Crystal record: Sc3YIn2B3N9 (P31m)

Sc3YIn2B3N9 was built from ScInAlN3 (P3m1; itself made from ScN by substitution) by replacing 33.3% of the In by Y in an ordered pattern, then replacing Al by B.

Method
VASP relaxed the cell in PBEsol, with PBE PAW potentials (B, N, Sc_sv, Y_sv, In_d), a 520 eV cutoff, Gaussian smearing of 0.02 eV. A copy was also relaxed with the machine-learned potential SevenNet-0.

Computing times, on virtual CPUs of a shared server
Method | k-points | One run
PBEsol (VASP) | 5×5×3 | 4 min on 1 CPU
SevenNet-0 | n/a | under 1 s on 1 CPU
One run is the wall time to compute the 18-atom cell from scratch, at fixed geometry with those k-points, plus any analysis of its bands, orbitals and charges, which differs between methods.

An atom moved by 1.2 Å as the cell relaxed, so its bonds may not be those that it was built with. A machine-learned potential finds that this structure, once disturbed, distorts and gains at least 297 meV per atom. In PBEsol, the conduction edge lies off the points of symmetry and was only roughly located, which at times puts the electron mass 10% or more off.

Structure
The crystal is trigonal (P31m). Its primitive cell in extended XYZ format, in Å:
18
Lattice="4.758 -2.747 0 0 -5.494 0 0 0 -7.6208" pbc="T T T"
N 0 -3.676 -1.353
N 1.574 -0.909 -1.353
N 3.184 -3.656 -1.353
N 0 0 -3.613
N 1.586 -2.747 -4.29
N 3.172 -5.494 -4.29
N 1.737 -4.491 -6.28
N 3.021 -1.744 -6.28
N 0 -2.005 -6.28
B 0 -2.453 -4.989
B 2.634 -1.521 -4.989
B 2.124 -4.268 -4.989
Sc 1.485 -4.637 -2.522
Sc 3.273 -1.89 -2.522
Sc 0 -1.715 -2.522
Y 0 0 -7.208
In 1.586 -2.747 -7.592
In 3.172 -5.494 -7.592

Properties
Band gap (eV): PBEsol gives 1.88
Formation energy (eV/atom): PBEsol gives −0.806, SevenNet-0 gives −0.804
Volume per atom (Å³): PBEsol gives 11.07, SevenNet-0 gives 11.28
Harmonic-mean electron mass (m_e): PBEsol gives 1.190

In PBEsol the gap is indirect; the valence edge is mainly N p.

Stability
At 0 K, SevenNet-0 finds it unstable, with imaginary vibration at the zone centre (down to 314i cm⁻¹).